Trigonal AgAu8In3 from first principles

AgAu8In3 was modelled from AgCu8In3 (R3m) by replacing Cu by Au.

How was it computed?
r2SCAN: meta-GGA DFT (VASP), gave the structure
PBEsol: plane-wave DFT (Quantum ESPRESSO), relaxed for itself
PET-OMat-S: machine-learned potential, relaxed for itself

Computing times, on virtual CPUs of a shared Intel Xeon server
Method | k-points | One run
r2SCAN (VASP) | 8×8×8 | not given
r2SCAN (GPAW) | 8×8×8 | 22 min on 8 CPUs
PBEsol (Quantum ESPRESSO) | 8×8×8 | not given
PET-OMat-S | n/a | under 1 s on 1 CPU
One run is the wall time to compute the 12-atom cell from scratch, at fixed geometry with those k-points, plus any analysis of its bands, orbitals and charges, which differs between methods.

A machine-learned potential finds that this structure, once disturbed, distorts and gains at least 62 meV per atom. The density of states is a broadened average over interpolated bands, and can be 20% or more from the value at the Fermi level itself.

Where are the atoms?
The crystal is trigonal (R3m). Its primitive cell in fractional coordinates:
a, b, c = 5.522, 5.522, 9.71 Å; α, β, γ = 106.52°, 90°, 120°
Au 0.9999 0.9998 0.9997
Au 0.4993 0.9985 0.4978
Au 0.7494 0.9988 0.2482
Au 0.2494 0.9988 0.2482
Au 0.2494 0.4988 0.2482
Au 0.2485 0.9988 0.749
Au 0.7503 0.9988 0.749
Au 0.7503 0.5006 0.749
Ag 0.3198 0.6396 0.9594
In 0.2061 0.4122 0.6183
In 0.6771 0.3542 0.0313
In 0.8011 0.6021 0.4032

What does the calculation predict?
Formation energy (eV/atom): r2SCAN gives −0.044, PBEsol gives −0.030, PET-OMat-S gives −0.063
Volume per atom (Å³): r2SCAN gives 20.19, PBEsol gives 19.42, PET-OMat-S gives 20.56
Density of states within 0.4 eV of E_F (states/eV per atom): r2SCAN gives 0.40, PBEsol gives 0.43

It has no band gap in r2SCAN.

What is known of its stability?
At 0 K, PET-OMat-S finds it unstable, with imaginary vibration at the zone centre (down to 46i cm⁻¹).